Relaxed structures: TiPt3

Biaxial strain was applied to TiPt3 in the (001) plane. Positive strain is tensile. The atoms and the rest of the lattice relaxed, so that the only stress is the imposed one.

TiPt3 (Pm-3m), relaxed in AM05 (SIESTA):
{"group": "Pm-3m", "cell": {"a": 3.889}, "sites": [["Pt", "3c", 0, 0.5, 0.5], ["Ti", "1a", 0, 0, 0]]}

TiPt3 (Pm-3m), -2.4% biaxial strain in the (001) plane, relaxed in r2SCAN (VASP):
{"group": "P4/mmm", "cell": {"a": 3.83, "c": 4.024}, "sites": [["Pt", "1c", 0.5, 0.5, 0], ["Pt", "2e", 0, 0.5, 0.5], ["Ti", "1a", 0, 0, 0]]}

TiPt3 (Pm-3m), -2.4% biaxial strain in the (001) plane, relaxed in PBEsol (VASP):
{"group": "P4/mmm", "cell": {"a": 3.805, "c": 3.996}, "sites": [["Pt", "1c", 0.5, 0.5, 0], ["Pt", "2e", 0, 0.5, 0.5], ["Ti", "1a", 0, 0, 0]]}

TiPt3 (Pm-3m), -2.4% biaxial strain in the (001) plane, relaxed in AM05 (SIESTA):
{"group": "P4/mmm", "cell": {"a": 3.796, "c": 3.989}, "sites": [["Pt", "1c", 0.5, 0.5, 0], ["Pt", "2e", 0, 0.5, 0.5], ["Ti", "1a", 0, 0, 0]]}

TiPt3 (Pm-3m), -1.2% biaxial strain in the (001) plane, relaxed in r2SCAN (VASP):
{"group": "P4/mmm", "cell": {"a": 3.877, "c": 3.974}, "sites": [["Pt", "1c", 0.5, 0.5, 0], ["Pt", "2e", 0, 0.5, 0.5], ["Ti", "1a", 0, 0, 0]]}

TiPt3 (Pm-3m), -1.2% biaxial strain in the (001) plane, relaxed in PBEsol (VASP):
{"group": "P4/mmm", "cell": {"a": 3.851, "c": 3.947}, "sites": [["Pt", "1c", 0.5, 0.5, 0], ["Pt", "2e", 0, 0.5, 0.5], ["Ti", "1a", 0, 0, 0]]}

TiPt3 (Pm-3m), -1.2% biaxial strain in the (001) plane, relaxed in AM05 (SIESTA):
{"group": "P4/mmm", "cell": {"a": 3.842, "c": 3.94}, "sites": [["Pt", "1c", 0.5, 0.5, 0], ["Pt", "2e", 0, 0.5, 0.5], ["Ti", "1a", 0, 0, 0]]}

TiPt3 (Pm-3m), +1.2% biaxial strain in the (001) plane, relaxed in r2SCAN (VASP):
{"group": "P4/mmm", "cell": {"a": 3.972, "c": 3.874}, "sites": [["Pt", "1c", 0.5, 0.5, 0], ["Pt", "2e", 0, 0.5, 0.5], ["Ti", "1a", 0, 0, 0]]}

TiPt3 (Pm-3m), +1.2% biaxial strain in the (001) plane, relaxed in PBEsol (VASP):
{"group": "P4/mmm", "cell": {"a": 3.945, "c": 3.849}, "sites": [["Pt", "1c", 0.5, 0.5, 0], ["Pt", "2e", 0, 0.5, 0.5], ["Ti", "1a", 0, 0, 0]]}

TiPt3 (Pm-3m), +1.2% biaxial strain in the (001) plane, relaxed in AM05 (SIESTA):
{"group": "P4/mmm", "cell": {"a": 3.936, "c": 3.838}, "sites": [["Pt", "1c", 0.5, 0.5, 0], ["Pt", "2e", 0, 0.5, 0.5], ["Ti", "1a", 0, 0, 0]]}

TiPt3 (Pm-3m), +2.4% biaxial strain in the (001) plane, relaxed in r2SCAN (VASP):
{"group": "P4/mmm", "cell": {"a": 4.019, "c": 3.824}, "sites": [["Pt", "1c", 0.5, 0.5, 0], ["Pt", "2e", 0, 0.5, 0.5], ["Ti", "1a", 0, 0, 0]]}

TiPt3 (Pm-3m), +2.4% biaxial strain in the (001) plane, relaxed in PBEsol (VASP):
{"group": "P4/mmm", "cell": {"a": 3.992, "c": 3.8}, "sites": [["Pt", "1c", 0.5, 0.5, 0], ["Pt", "2e", 0, 0.5, 0.5], ["Ti", "1a", 0, 0, 0]]}

TiPt3 (Pm-3m), +2.4% biaxial strain in the (001) plane, relaxed in AM05 (SIESTA):
{"group": "P4/mmm", "cell": {"a": 3.982, "c": 3.788}, "sites": [["Pt", "1c", 0.5, 0.5, 0], ["Pt", "2e", 0, 0.5, 0.5], ["Ti", "1a", 0, 0, 0]]}

TiPt3 (Pm-3m), +2.4% biaxial strain in the (001) plane, other dimensions held, relaxed in r2SCAN (VASP):
{"group": "P4/mmm", "cell": {"a": 4.019, "c": 3.924}, "sites": [["Pt", "1c", 0.5, 0.5, 0], ["Pt", "2e", 0, 0.5, 0.5], ["Ti", "1a", 0, 0, 0]]}

TiPt3 (Pm-3m), +2.4% biaxial strain in the (001) plane, other dimensions held, relaxed in PBEsol (VASP):
{"group": "P4/mmm", "cell": {"a": 3.992, "c": 3.898}, "sites": [["Pt", "1c", 0.5, 0.5, 0], ["Pt", "2e", 0, 0.5, 0.5], ["Ti", "1a", 0, 0, 0]]}

TiPt3 (Pm-3m), +2.4% biaxial strain in the (001) plane, other dimensions held, relaxed in AM05 (SIESTA):
{"group": "P4/mmm", "cell": {"a": 3.982, "c": 3.889}, "sites": [["Pt", "1c", 0.5, 0.5, 0], ["Pt", "2e", 0, 0.5, 0.5], ["Ti", "1a", 0, 0, 0]]}
